Relaxed structures from a DFT study of InGaZnO4 (R3m) with Lu on 25% of the In sites (3.1×10²¹ cm⁻³); crystal with Ga and Zn in separate layers, periodic array of neutral dopants, at the undoped r2SCAN lattice

They can include metastable forms, forms that only their symmetry keeps from distorting, and reference structures, such as a clean host or a free molecule. Many lattices were held, and may come from another functional.

A doped cell (Ga4In3LuZn4O16), relaxed in r2SCAN on the undoped crystal's lattice:
{"group": "R3m", "cell": {"a": 6.621, "c": 25.765}, "sites": [["Ga", "3a", 0, 0, 0.5694], ["Ga", "9b", 0.1677, 0.3353, 0.9022], ["In", "9b", 0.1668, 0.3336, 0.1178], ["Lu", "3a", 0, 0, 0.7879], ["O", "3a", 0, 0, 0.0768], ["O", "3a", 0, 0, 0.4932], ["O", "3a", 0, 0, 0.646], ["O", "3a", 0, 0, 0.8991], ["O", "9b", 0.002, 0.501, 0.6452], ["O", "9b", 0.167, 0.334, 0.4105], ["O", "9b", 0.1672, 0.3345, 0.237], ["O", "9b", 0.1705, 0.3409, 0.8268], ["Zn", "3a", 0, 0, 0.0009], ["Zn", "9b", 0.0003, 0.5001, 0.0008]]}
